Computed properties of Hg3Sn2S2Te3 (R3m)

This crystal was modelled from Pb3Sn2S2Te3 (R3m; itself made from PbTe by substitution) by replacing Pb by Mg, then replacing Mg by Hg.

Method
Structure relaxed by r2SCAN in the program VASP. Relaxed separately: PBEsol (VASP) and the machine-learned potential PET-OMat-S.

Computing times, on virtual CPUs of a shared Intel Xeon server
Method | k-points | One run
r2SCAN (VASP) | 9×9×9 | 3.9 min on 8 CPUs
PBEsol (VASP) | 9×9×9 | 3.7 min on 4 CPUs
MVS (VASP) | 9×9×9 | 4.1 min on 6 CPUs
HSE06 (VASP) | 5×5×5 | 85 min on 16 CPUs
PET-OMat-S | n/a | under 1 s on 1 CPU
One run is the wall time to compute the 10-atom cell from scratch, at fixed geometry with those k-points, plus any analysis of its bands, orbitals and charges, which differs between methods.

A machine-learned potential finds that this structure, once disturbed, distorts and gains at least 77 meV per atom. The formation energy's elemental references include the S8 molecule. The density of states is a broadened average over interpolated bands, and can be 20% or more from the value at the Fermi level itself.

Structure
data_Hg3Sn2S2Te3
_symmetry_space_group_name_H-M 'R3m'
_symmetry_Int_Tables_number 160
_cell_length_a 4.224
_cell_length_b 4.224
_cell_length_c 51.398
_cell_angle_alpha 90
_cell_angle_beta 90
_cell_angle_gamma 120
loop_
_atom_site_label
_atom_site_fract_x
_atom_site_fract_y
_atom_site_fract_z
S1 0 0 0.602
S2 0 0 0.3987
Sn1 0 0 0.2979
Sn2 0 0 0.4994
Te1 0 0 0.0005
Te2 0 0 0.2019
Te3 0 0 0.7973
Hg1 0 0 0.9052
Hg2 0 0 0.0932
Hg3 0 0 0.704

Properties
Formation energy (eV/atom): r2SCAN gives −0.137, PBEsol gives −0.158, PET-OMat-S gives −0.107
Volume per atom (Å³): r2SCAN gives 26.47, PBEsol gives 25.47, PET-OMat-S gives 27.30
Density of states at E_F (states/eV per atom): r2SCAN gives 0.31, PBEsol gives 0.30

It has no band gap in r2SCAN.

Stability
At 0 K, PET-OMat-S finds it unstable, with imaginary vibration at the zone centre (down to 63i cm⁻¹).